Mo2AlRh (P4/mmm)

This crystal was modelled from Mo2IrRh (P4/mmm) by replacing Ir by Al.

How was it computed?
We optimised the atoms and lattice with plane-wave r2SCAN in our DFT code, keeping the symmetry. For comparison we relaxed it with PBEsol (our DFT code).

Computing times, on virtual CPUs of a shared AMD EPYC server
Method | k-points | One run
r2SCAN (our DFT code) | 10×10×9 | 20 s on 1 CPU
PBEsol (our DFT code) | 10×10×9 | 12 s on 1 CPU
MS2 (GPAW) | 10×10×9 | not given
HSE06 (our DFT code) | 8×8×7 | 31 s on 2 CPUs
RPA@r2SCAN (VASP) | n/a | not given
One run is the wall time to compute the 4-atom cell from scratch, at fixed geometry with those k-points, plus any analysis of its bands, orbitals and charges, which differs between methods. The RPA's time for a cell covers about twenty starts of its program, on the primitive cell and several k-meshes, which count as one run.

A machine-learned potential finds that this structure, once disturbed, distorts and gains at least 30 meV per atom. The plasma energy is the unscreened one, from the bands' slopes on the Fermi surface, which was sampled on a fine grid of its own, and not on the k-mesh. It is not the plasmon's energy, which is shifted by transitions between bands. Among metals that have been measured, Drude fits to optical data mostly come within 10% of such values for simple and noble metals. They are up to about 40% lower for transition metals and their compounds, and lower still for strongly correlated ones. The mean over directions is a root mean square. The product ρλ of resistivity and mean free path follows from the Fermi surface alone, which was sampled on a fine grid of its own, and not on the k-mesh. It assumes one mean free path λ for all electrons, and gives neither ρ nor λ by itself. The smaller it is, the less resistivity a thin film's or wire's surfaces add. As a guide to real films it is rough: among metals that have been measured, fits to resistivity against thickness match it for some, and are larger for most, at times tenfold. The mean over directions is a harmonic one.

Where are the atoms?
The crystal is tetragonal (P4/mmm). Its primitive cell in POSCAR format:
Mo2AlRh
1.0
3.6401 0 0
0 3.6401 0
0 0 4.4465
Mo Rh Al
2 1 1
Direct
0 0.5 0.5
0.5 0 0.5
0 0 0
0.5 0.5 0

What does the calculation predict?
Formation energy (eV/atom): r2SCAN gives −0.266, PBEsol gives −0.249
Volume per atom (Å³): r2SCAN gives 14.73, PBEsol gives 14.52
Drude plasma energy (mean over directions), in eV: r2SCAN gives 5.02, PBEsol gives 4.89
Resistivity times mean free path, ρλ (mean over directions), in 10⁻¹⁶ Ω m²: r2SCAN gives 10.43, PBEsol gives 10.43

It has no band gap in r2SCAN, and the states at the Fermi level are mainly Mo d and Rh d. It has none in HSE06 either.

What is known of its stability?
At 0 K, PBEsol finds it unstable against strain. The RPA's numerical error is about 5 meV per atom in a crystal with a clear gap and 15 in one without, or at times three times that, so it doesn't resolve smaller differences. In RPA@r2SCAN (VASP), at the r2SCAN geometry, this crystal's formation energy from the elements is −0.235 eV/atom.